Relaxed structures: Ta4NbC5

The outermost plane of Ta on both faces of a (100) film of Ta4NbC5 was replaced by Ti, Hf or W. The film has 20 atoms in its cell. They relaxed, at the in-plane lattice that an earlier step gave it.

A (100) film of Ta4NbC5, about 9 Å thick ({211} on the underlying cubic axes), relaxed in PBE:
20
Lattice="7.7583 0 0 0 3.164 0 0 0 21.2803" pbc="T T F"
C 0.073 1.582 6.689
Ta 3.841 1.582 6.769
Ta 1.151 0 7.43
C 5.071 0 7.36
Nb 6.46 1.582 8.254
C 2.591 1.582 8.377
C 0.023 0 9.254
Ta 3.88 0 9.339
Ta 1.326 1.582 10.193
C 5.202 1.582 10.169
C 2.563 0 11.111
Ta 6.438 0 11.087
Ta 3.885 1.582 11.941
C 7.741 1.582 12.026
C 5.173 0 12.903
Nb 1.304 0 13.027
C 2.694 1.582 13.92
Ta 6.613 1.582 13.85
Ta 3.924 0 14.511
C 7.691 0 14.591

A (100) film of Ta4NbC5, about 9 Å thick ({211} on the underlying cubic axes), with Ti for the outermost Ta, spin-polarized, relaxed in PBE:
20
Lattice="7.7583 0 0 0 3.164 0 0 0 20.9029" pbc="T T F"
C 0.094 1.582 6.528
Ti 3.893 1.582 6.616
C 5.054 0 7.203
Ta 1.17 0 7.306
Nb 6.454 1.582 8.056
C 2.6 1.582 8.181
C 0.027 0 9.069
Ta 3.871 0 9.136
Ta 1.323 1.582 10.044
C 5.199 1.582 9.975
C 2.565 0 10.928
Ta 6.442 0 10.859
Ta 3.893 1.582 11.766
C 7.738 1.582 11.834
C 5.164 0 12.722
Nb 1.311 0 12.847
Ta 6.595 1.582 13.597
C 2.71 1.582 13.7
Ti 3.871 0 14.287
C 7.671 0 14.375

A (100) film of Ta4NbC5, about 9 Å thick ({211} on the underlying cubic axes), with Hf for the outermost Ta, relaxed in PBE:
20
Lattice="7.7583 0 0 0 3.164 0 0 0 20.9029" pbc="T T F"
Hf 3.858 1.582 6.436
C 0.066 1.582 6.517
C 5.096 0 7.208
Ta 1.15 0 7.278
Nb 6.456 1.582 8.073
C 2.592 1.582 8.178
C 0.025 0 9.074
Ta 3.874 0 9.128
Ta 1.324 1.582 10.026
C 5.193 1.582 9.977
C 2.572 0 10.925
Ta 6.44 0 10.877
Ta 3.89 1.582 11.775
C 7.74 1.582 11.829
C 5.173 0 12.725
Nb 1.308 0 12.83
Ta 6.615 1.582 13.624
C 2.669 1.582 13.695
C 7.698 0 14.385
Hf 3.906 0 14.467

A (100) film of Ta4NbC5, about 9 Å thick ({211} on the underlying cubic axes), with W for the outermost Ta, relaxed in PBE:
20
Lattice="7.7583 0 0 0 3.164 0 0 0 20.9029" pbc="T T F"
C 0.077 1.582 6.487
W 3.861 1.582 6.683
C 5.074 0 7.133
Ta 1.143 0 7.23
Nb 6.452 1.582 8.04
C 2.578 1.582 8.198
C 0.01 0 9.06
Ta 3.891 0 9.138
Ta 1.337 1.582 9.992
C 5.194 1.582 9.993
C 2.57 0 10.91
Ta 6.427 0 10.91
Ta 3.874 1.582 11.765
C 7.755 1.582 11.843
C 5.186 0 12.705
Nb 1.313 0 12.863
Ta 6.622 1.582 13.673
C 2.691 1.582 13.77
W 3.904 0 14.22
C 7.688 0 14.416
